Relaxed structures: LiNbPt2

Biaxial strain was applied to LiNbPt2 in the (001) plane. Positive strain is tensile. The atoms and the rest of the lattice relaxed, so that the only stress is the imposed one.

LiNbPt2 (P4/mmm), relaxed in r2SCAN (VASP):
{"group": "P4/mmm", "cell": {"a": 2.878, "c": 6.979}, "sites": [["Li", "1a", 0, 0, 0], ["Nb", "1b", 0, 0, 0.5], ["Pt", "2h", 0.5, 0.5, 0.227]]}

LiNbPt2 (P4/mmm), relaxed in PBEsol (VASP):
{"group": "P4/mmm", "cell": {"a": 2.857, "c": 6.935}, "sites": [["Li", "1a", 0, 0, 0], ["Nb", "1b", 0, 0, 0.5], ["Pt", "2h", 0.5, 0.5, 0.2271]]}

LiNbPt2 (P4/mmm), relaxed in BEEF-vdW (VASP):
{"group": "P4/mmm", "cell": {"a": 2.911, "c": 7.049}, "sites": [["Li", "1a", 0, 0, 0], ["Nb", "1b", 0, 0, 0.5], ["Pt", "2h", 0.5, 0.5, 0.2283]]}

LiNbPt2 (P4/mmm), relaxed in LAK (VASP):
{"group": "P4/mmm", "cell": {"a": 2.926, "c": 7.054}, "sites": [["Li", "1a", 0, 0, 0], ["Nb", "1b", 0, 0, 0.5], ["Pt", "2h", 0.5, 0.5, 0.2263]]}

LiNbPt2 (P4/mmm), -1% biaxial strain in the (001) plane, relaxed in r2SCAN (VASP):
{"group": "P4/mmm", "cell": {"a": 2.849, "c": 7.074}, "sites": [["Li", "1a", 0, 0, 0], ["Nb", "1b", 0, 0, 0.5], ["Pt", "2h", 0.5, 0.5, 0.2276]]}

LiNbPt2 (P4/mmm), -1% biaxial strain in the (001) plane, relaxed in PBEsol (VASP):
{"group": "P4/mmm", "cell": {"a": 2.829, "c": 7.031}, "sites": [["Li", "1a", 0, 0, 0], ["Nb", "1b", 0, 0, 0.5], ["Pt", "2h", 0.5, 0.5, 0.228]]}

LiNbPt2 (P4/mmm), -1% biaxial strain in the (001) plane, relaxed in BEEF-vdW (VASP):
{"group": "P4/mmm", "cell": {"a": 2.882, "c": 7.136}, "sites": [["Li", "1a", 0, 0, 0], ["Nb", "1b", 0, 0, 0.5], ["Pt", "2h", 0.5, 0.5, 0.2288]]}

LiNbPt2 (P4/mmm), +1% biaxial strain in the (001) plane, relaxed in r2SCAN (VASP):
{"group": "P4/mmm", "cell": {"a": 2.906, "c": 6.892}, "sites": [["Li", "1a", 0, 0, 0], ["Nb", "1b", 0, 0, 0.5], ["Pt", "2h", 0.5, 0.5, 0.2266]]}

LiNbPt2 (P4/mmm), +1% biaxial strain in the (001) plane, relaxed in PBEsol (VASP):
{"group": "P4/mmm", "cell": {"a": 2.886, "c": 6.848}, "sites": [["Li", "1a", 0, 0, 0], ["Nb", "1b", 0, 0, 0.5], ["Pt", "2h", 0.5, 0.5, 0.2267]]}

LiNbPt2 (P4/mmm), +1% biaxial strain in the (001) plane, relaxed in BEEF-vdW (VASP):
{"group": "P4/mmm", "cell": {"a": 2.94, "c": 6.958}, "sites": [["Li", "1a", 0, 0, 0], ["Nb", "1b", 0, 0, 0.5], ["Pt", "2h", 0.5, 0.5, 0.228]]}

LiNbPt2 (P4/mmm), +2% biaxial strain in the (001) plane, relaxed in r2SCAN (VASP):
{"group": "P4/mmm", "cell": {"a": 2.935, "c": 6.809}, "sites": [["Li", "1a", 0, 0, 0], ["Nb", "1b", 0, 0, 0.5], ["Pt", "2h", 0.5, 0.5, 0.2266]]}

LiNbPt2 (P4/mmm), +2% biaxial strain in the (001) plane, relaxed in PBEsol (VASP):
{"group": "P4/mmm", "cell": {"a": 2.914, "c": 6.767}, "sites": [["Li", "1a", 0, 0, 0], ["Nb", "1b", 0, 0, 0.5], ["Pt", "2h", 0.5, 0.5, 0.2266]]}

LiNbPt2 (P4/mmm), +2% biaxial strain in the (001) plane, relaxed in BEEF-vdW (VASP):
{"group": "P4/mmm", "cell": {"a": 2.969, "c": 6.869}, "sites": [["Li", "1a", 0, 0, 0], ["Nb", "1b", 0, 0, 0.5], ["Pt", "2h", 0.5, 0.5, 0.228]]}

LiNbPt2 (P4/mmm), +2% biaxial strain in the (001) plane, relaxed in LAK (VASP):
{"group": "P4/mmm", "cell": {"a": 2.984, "c": 6.886}, "sites": [["Li", "1a", 0, 0, 0], ["Nb", "1b", 0, 0, 0.5], ["Pt", "2h", 0.5, 0.5, 0.2263]]}

LiNbPt2 (P4/mmm), +2% biaxial strain in the (001) plane, other dimensions held, relaxed in r2SCAN (VASP):
{"group": "P4/mmm", "cell": {"a": 2.935, "c": 6.98}, "sites": [["Li", "1a", 0, 0, 0], ["Nb", "1b", 0, 0, 0.5], ["Pt", "2h", 0.5, 0.5, 0.2314]]}

LiNbPt2 (P4/mmm), +2% biaxial strain in the (001) plane, other dimensions held, relaxed in PBEsol (VASP):
{"group": "P4/mmm", "cell": {"a": 2.914, "c": 6.935}, "sites": [["Li", "1a", 0, 0, 0], ["Nb", "1b", 0, 0, 0.5], ["Pt", "2h", 0.5, 0.5, 0.2314]]}

LiNbPt2 (P4/mmm), +2% biaxial strain in the (001) plane, other dimensions held, relaxed in BEEF-vdW (VASP):
{"group": "P4/mmm", "cell": {"a": 2.969, "c": 7.049}, "sites": [["Li", "1a", 0, 0, 0], ["Nb", "1b", 0, 0, 0.5], ["Pt", "2h", 0.5, 0.5, 0.2329]]}
